Relaxed structures: La8As3P3N

In La8As3P3N, one P atom in 6 was replaced by O, S or Se. All runs used one cell of 30 atoms, in which the atoms and the lattice relaxed.

La8As3P3N (R-3m), relaxed in r2SCAN+D3(BJ)-ATM:
{"group": "R-3m", "cell": {"a": 8.476, "c": 20.934}, "sites": [["As", "9d", 0, 0.5, 0.5], ["La", "6c", 0, 0, 0.2519], ["La", "18h", 0.0272, 0.5136, 0.7411], ["N", "3a", 0, 0, 0], ["P", "9e", 0, 0.5, 0]]}

La8As3P3N (R-3m), relaxed in HSE03:
{"group": "R-3m", "cell": {"a": 8.479, "c": 20.956}, "sites": [["As", "9d", 0, 0.5, 0.5], ["La", "6c", 0, 0, 0.2521], ["La", "18h", 0.0284, 0.5142, 0.7407], ["N", "3a", 0, 0, 0], ["P", "9e", 0, 0.5, 0]]}

La8As3P3N (R-3m), relaxed in HSE06:
{"group": "R-3m", "cell": {"a": 8.477, "c": 20.942}, "sites": [["As", "9d", 0, 0.5, 0.5], ["La", "6c", 0, 0, 0.252], ["La", "18h", 0.0279, 0.514, 0.7408], ["N", "3a", 0, 0, 0], ["P", "9e", 0, 0.5, 0]]}

O substituting for P in La8As3P3N (R-3m), 1 in 6, relaxed in r2SCAN:
30
Lattice="-8.4877 0 0 4.2438 -7.301 0.0171 0 4.8346 13.885" pbc="T T T"
La -4.249 -5.041 1.568
La -6.546 -1.11 1.566
La -1.944 -1.13 1.567
La 0.003 -4.862 1.723
As -2.152 -6.054 3.526
As -2.106 1.207 3.487
As 0.04 -2.408 3.564
La -4.254 0.12 5.336
La -0.016 0.073 5.331
La -1.802 -3.755 5.416
La 2.101 -3.808 5.483
P -2.128 -1.26 6.93
N -4.259 2.415 6.938
O -0.594 2.415 6.938
P -6.372 -1.21 6.962
La -2.142 1.338 8.41
La -6.045 1.285 8.477
La -0.01 -2.591 8.556
La -4.26 -2.544 8.562
As -4.204 -0.062 10.328
As 2.138 -3.677 10.406
As -6.395 3.584 10.367
La -4.241 2.392 12.17
La -2.302 -1.36 12.327
La 2.3 -1.34 12.325
La -0.005 2.571 12.324
P -6.363 1.191 13.89
P -2.119 1.173 13.887
P -4.232 4.833 13.88
N -0.011 4.833 13.88

O substituting for P in La8As3P3N (R-3m), 1 in 6, relaxed in PBEsol:
30
Lattice="-8.3361 0 0 4.168 -7.1967 0.0183 0 4.763 13.7396" pbc="T T T"
La -4.175 -4.987 1.534
La -6.443 -1.094 1.544
La -1.904 -1.111 1.547
La 0 -4.789 1.71
As -2.067 1.193 3.449
As -2.115 -5.97 3.483
As 0.03 -2.383 3.55
La -4.174 0.149 5.306
La -0.012 0.089 5.291
La 2.046 -3.765 5.447
La -1.814 -3.723 5.395
P -6.257 -1.2 6.888
P -2.089 -1.238 6.861
N -4.138 2.38 6.865
O -0.463 2.38 6.865
La -2.122 1.328 8.301
La -0.006 -2.586 8.442
La -5.982 1.286 8.354
La -4.18 -2.527 8.457
As -4.138 -0.055 10.198
As 2.101 -3.631 10.3
As -6.283 3.532 10.265
La -4.168 2.351 12.038
La -2.275 -1.344 12.204
La 2.264 -1.326 12.201
La -0.007 2.55 12.214
P -6.253 1.171 13.746
P -2.085 1.154 13.742
P -4.161 4.761 13.735
N -0.014 4.761 13.735

O substituting for P in La8As3P3N (R-3m), 1 in 6, relaxed in r2SCAN+D3(BJ)-ATM:
30
Lattice="-8.4408 0 0 4.2204 -7.272 0.0169 0 4.8156 13.8326" pbc="T T T"
La -4.226 -5.02 1.563
La -6.507 -1.111 1.567
La -1.939 -1.129 1.569
La 0.002 -4.841 1.72
As -2.14 -6.031 3.51
As -2.094 1.204 3.474
As 0.035 -2.403 3.561
La -4.229 0.123 5.318
La -0.013 0.081 5.318
La -1.823 -3.744 5.403
La 2.093 -3.791 5.461
P -2.116 -1.251 6.906
P -6.337 -1.21 6.934
N -4.235 2.406 6.911
O -0.525 2.406 6.911
La -6.043 1.284 8.437
La -2.127 1.331 8.379
La -0.009 -2.583 8.521
La -4.234 -2.542 8.522
As -4.185 -0.057 10.279
As -6.361 3.571 10.33
As 2.127 -3.664 10.365
La -4.218 2.381 12.119
La -2.286 -1.349 12.273
La 2.282 -1.331 12.271
La -0.006 2.559 12.277
P -6.329 1.186 13.837
P -2.109 1.169 13.835
P -4.21 4.814 13.828
N -0.011 4.814 13.828

O substituting for P in La8As3P3N (R-3m), 1 in 6, relaxed in HSE06:
30
Lattice="-8.4701 0 0 4.2351 -7.2805 0.0137 0 4.8275 13.8456" pbc="T T T"
La -4.24 -5.028 1.557
La -6.527 -1.107 1.557
La -1.943 -1.129 1.559
La 0.004 -4.852 1.707
As -2.146 -6.034 3.513
As 0.045 -2.401 3.539
As -2.104 1.201 3.474
La -4.247 0.112 5.313
La -0.018 0.053 5.299
La -1.777 -3.738 5.388
La 2.105 -3.795 5.461
P -2.124 -1.258 6.907
P -6.359 -1.199 6.943
N -4.269 2.412 6.918
O -0.644 2.412 6.918
La -2.13 1.338 8.388
La -0.012 -2.569 8.537
La -6.012 1.281 8.461
La -4.253 -2.51 8.55
As -4.19 -0.056 10.31
As -6.381 3.577 10.337
As 2.131 -3.658 10.375
La -4.232 2.395 12.142
La -2.292 -1.35 12.292
La 2.292 -1.328 12.291
La -0.005 2.571 12.292
P -6.349 1.195 13.849
P -2.114 1.175 13.846
P -4.221 4.826 13.841
N -0.01 4.826 13.841

S substituting for P in La8As3P3N (R-3m), 1 in 6, relaxed in r2SCAN:
{"group": "C2/m", "cell": {"a": 14.701, "b": 8.505, "c": 14.802, "beta": 109.31}, "sites": [["As", "4i", 0.2494, 0.5, 0.7488], ["As", "8j", 0.0002, 0.2488, 0.7491], ["La", "4i", 0.1164, 0, 0.8881], ["La", "4i", 0.1169, 0.5, 0.3873], ["La", "4i", 0.1257, 0.5, 0.8776], ["La", "4i", 0.1269, 0, 0.3781], ["La", "8j", 0.1136, 0.2738, 0.6111], ["La", "8j", 0.1137, 0.2292, 0.1117], ["N", "2a", 0, 0, 0], ["N", "2d", 0, 0.5, 0.5], ["P", "2b", 0, 0.5, 0], ["P", "4e", 0.25, 0.25, 0], ["P", "4f", 0.25, 0.25, 0.5], ["S", "2c", 0, 0, 0.5]]}

S substituting for P in La8As3P3N (R-3m), 1 in 6, relaxed in PBEsol:
{"group": "C2/m", "cell": {"a": 14.493, "b": 8.382, "c": 14.641, "beta": 109.25}, "sites": [["As", "4i", 0.2493, 0.5, 0.7486], ["As", "8j", 0.0002, 0.2488, 0.7493], ["La", "4i", 0.1157, 0, 0.8893], ["La", "4i", 0.1159, 0.5, 0.3885], ["La", "4i", 0.1258, 0.5, 0.8777], ["La", "4i", 0.1267, 0, 0.3786], ["La", "8j", 0.1125, 0.2744, 0.6098], ["La", "8j", 0.113, 0.2279, 0.1109], ["N", "2a", 0, 0, 0], ["N", "2d", 0, 0.5, 0.5], ["P", "2b", 0, 0.5, 0], ["P", "4e", 0.25, 0.25, 0], ["P", "4f", 0.25, 0.25, 0.5], ["S", "2c", 0, 0, 0.5]]}

S substituting for P in La8As3P3N (R-3m), 1 in 6, relaxed in r2SCAN+D3(BJ)-ATM:
{"group": "C2/m", "cell": {"a": 14.646, "b": 8.473, "c": 14.747, "beta": 109.31}, "sites": [["As", "4i", 0.2494, 0.5, 0.7488], ["As", "8j", 0.0002, 0.2488, 0.7491], ["La", "4i", 0.1167, 0, 0.8878], ["La", "4i", 0.1171, 0.5, 0.387], ["La", "4i", 0.1257, 0.5, 0.8776], ["La", "4i", 0.1269, 0, 0.3781], ["La", "8j", 0.1138, 0.2733, 0.6113], ["La", "8j", 0.1139, 0.2296, 0.112], ["N", "2a", 0, 0, 0], ["N", "2d", 0, 0.5, 0.5], ["P", "2b", 0, 0.5, 0], ["P", "4e", 0.25, 0.25, 0], ["P", "4f", 0.25, 0.25, 0.5], ["S", "2c", 0, 0, 0.5]]}

S substituting for P in La8As3P3N (R-3m), 1 in 6, relaxed in HSE06:
{"group": "C2/m", "cell": {"a": 14.648, "b": 8.474, "c": 14.754, "beta": 109.31}, "sites": [["As", "4i", 0.2494, 0.5, 0.7488], ["As", "8j", 0.0002, 0.2488, 0.7492], ["La", "4i", 0.1163, 0, 0.8883], ["La", "4i", 0.1168, 0.5, 0.3875], ["La", "4i", 0.1257, 0.5, 0.8777], ["La", "4i", 0.1271, 0, 0.3782], ["La", "8j", 0.1135, 0.274, 0.6109], ["La", "8j", 0.1136, 0.2292, 0.1116], ["N", "2a", 0, 0, 0], ["N", "2d", 0, 0.5, 0.5], ["P", "2b", 0, 0.5, 0], ["P", "4e", 0.25, 0.25, 0], ["P", "4f", 0.25, 0.25, 0.5], ["S", "2c", 0, 0, 0.5]]}

Se substituting for P in La8As3P3N (R-3m), 1 in 6, relaxed in r2SCAN:
{"group": "C2/m", "cell": {"a": 14.734, "b": 8.541, "c": 14.832, "beta": 109.4}, "sites": [["As", "4i", 0.2498, 0, 0.2487], ["As", "8j", 0, 0.2493, 0.2506], ["La", "4i", 0.1162, 0, 0.888], ["La", "4i", 0.1169, 0.5, 0.3876], ["La", "4i", 0.1255, 0.5, 0.8783], ["La", "4i", 0.1285, 0, 0.3759], ["La", "8j", 0.1131, 0.229, 0.1108], ["La", "8j", 0.115, 0.2777, 0.6128], ["N", "2a", 0, 0, 0], ["N", "2d", 0, 0.5, 0.5], ["P", "2b", 0, 0.5, 0], ["P", "4e", 0.25, 0.25, 0], ["P", "4f", 0.25, 0.25, 0.5], ["Se", "2c", 0, 0, 0.5]]}

Se substituting for P in La8As3P3N (R-3m), 1 in 6, relaxed in PBEsol:
{"group": "C2/m", "cell": {"a": 14.525, "b": 8.423, "c": 14.664, "beta": 109.36}, "sites": [["As", "4i", 0.2498, 0, 0.2485], ["As", "8j", 0.0001, 0.2493, 0.7496], ["La", "4i", 0.1154, 0, 0.8893], ["La", "4i", 0.116, 0.5, 0.3888], ["La", "4i", 0.1256, 0.5, 0.8785], ["La", "4i", 0.1284, 0, 0.3763], ["La", "8j", 0.1125, 0.2279, 0.11], ["La", "8j", 0.114, 0.2787, 0.6116], ["N", "2a", 0, 0, 0], ["N", "2d", 0, 0.5, 0.5], ["P", "2b", 0, 0.5, 0], ["P", "4e", 0.25, 0.25, 0], ["P", "4f", 0.25, 0.25, 0.5], ["Se", "2c", 0, 0, 0.5]]}

Se substituting for P in La8As3P3N (R-3m), 1 in 6, relaxed in r2SCAN+D3(BJ)-ATM:
{"group": "C2/m", "cell": {"a": 14.677, "b": 8.508, "c": 14.775, "beta": 109.39}, "sites": [["As", "4i", 0.2498, 0, 0.2486], ["As", "8j", 0, 0.2493, 0.7495], ["La", "4i", 0.1165, 0, 0.8878], ["La", "4i", 0.1172, 0.5, 0.3872], ["La", "4i", 0.1255, 0.5, 0.8783], ["La", "4i", 0.1285, 0, 0.3759], ["La", "8j", 0.1133, 0.2295, 0.1111], ["La", "8j", 0.1151, 0.2773, 0.6129], ["N", "2a", 0, 0, 0], ["N", "2d", 0, 0.5, 0.5], ["P", "2b", 0, 0.5, 0], ["P", "4e", 0.25, 0.25, 0], ["P", "4f", 0.25, 0.25, 0.5], ["Se", "2c", 0, 0, 0.5]]}

Se substituting for P in La8As3P3N (R-3m), 1 in 6, relaxed in HSE03:
{"group": "C2/m", "cell": {"a": 14.684, "b": 8.513, "c": 14.793, "beta": 109.39}, "sites": [["As", "4i", 0.2498, 0, 0.2487], ["As", "8j", 0, 0.2493, 0.2505], ["La", "4i", 0.1159, 0, 0.8885], ["La", "4i", 0.1166, 0.5, 0.3881], ["La", "4i", 0.1256, 0.5, 0.8785], ["La", "4i", 0.1287, 0, 0.376], ["La", "8j", 0.1129, 0.2286, 0.1105], ["La", "8j", 0.1146, 0.2782, 0.6123], ["N", "2a", 0, 0, 0], ["N", "2d", 0, 0.5, 0.5], ["P", "2b", 0, 0.5, 0], ["P", "4e", 0.25, 0.25, 0], ["P", "4f", 0.25, 0.25, 0.5], ["Se", "2c", 0, 0, 0.5]]}

Se substituting for P in La8As3P3N (R-3m), 1 in 6, relaxed in HSE06:
{"group": "C2/m", "cell": {"a": 14.68, "b": 8.509, "c": 14.782, "beta": 109.4}, "sites": [["As", "4i", 0.2498, 0, 0.2486], ["As", "8j", 0, 0.2493, 0.2505], ["La", "4i", 0.1161, 0, 0.8881], ["La", "4i", 0.1169, 0.5, 0.3879], ["La", "4i", 0.1255, 0.5, 0.8784], ["La", "4i", 0.1287, 0, 0.376], ["La", "8j", 0.113, 0.2289, 0.1107], ["La", "8j", 0.1148, 0.2778, 0.6125], ["N", "2a", 0, 0, 0], ["N", "2d", 0, 0.5, 0.5], ["P", "2b", 0, 0.5, 0], ["P", "4e", 0.25, 0.25, 0], ["P", "4f", 0.25, 0.25, 0.5], ["Se", "2c", 0, 0, 0.5]]}
